Relaxed structures: ScAlP2

Hydrostatic pressure was applied to ScAlP2. The atoms and the lattice relaxed at each pressure.

ScAlP2 (P3m1), at 1 GPa, relaxed in PBE (Quantum ESPRESSO):
{"group": "P3m1", "cell": {"a": 4.011, "c": 6.651}, "sites": [["Al", "1a", 0, 0, 0.5035], ["P", "1a", 0, 0, 0.8603], ["P", "1c", "2/3", "1/3", 0.3937], ["Sc", "1c", "2/3", "1/3", 0.0025]]}

ScAlP2 (P3m1), at 2 GPa, relaxed in PBE (Quantum ESPRESSO):
{"group": "P3m1", "cell": {"a": 3.992, "c": 6.625}, "sites": [["Al", "1a", 0, 0, 0.5033], ["P", "1a", 0, 0, 0.86], ["P", "1c", "2/3", "1/3", 0.3938], ["Sc", "1c", "2/3", "1/3", 0.003]]}

ScAlP2 (P3m1), at 4 GPa, relaxed in PBE (Quantum ESPRESSO):
{"group": "P3m1", "cell": {"a": 3.957, "c": 6.579}, "sites": [["Al", "1a", 0, 0, 0.5027], ["P", "1a", 0, 0, 0.8593], ["P", "1c", "2/3", "1/3", 0.3941], ["Sc", "1c", "2/3", "1/3", 0.0039]]}
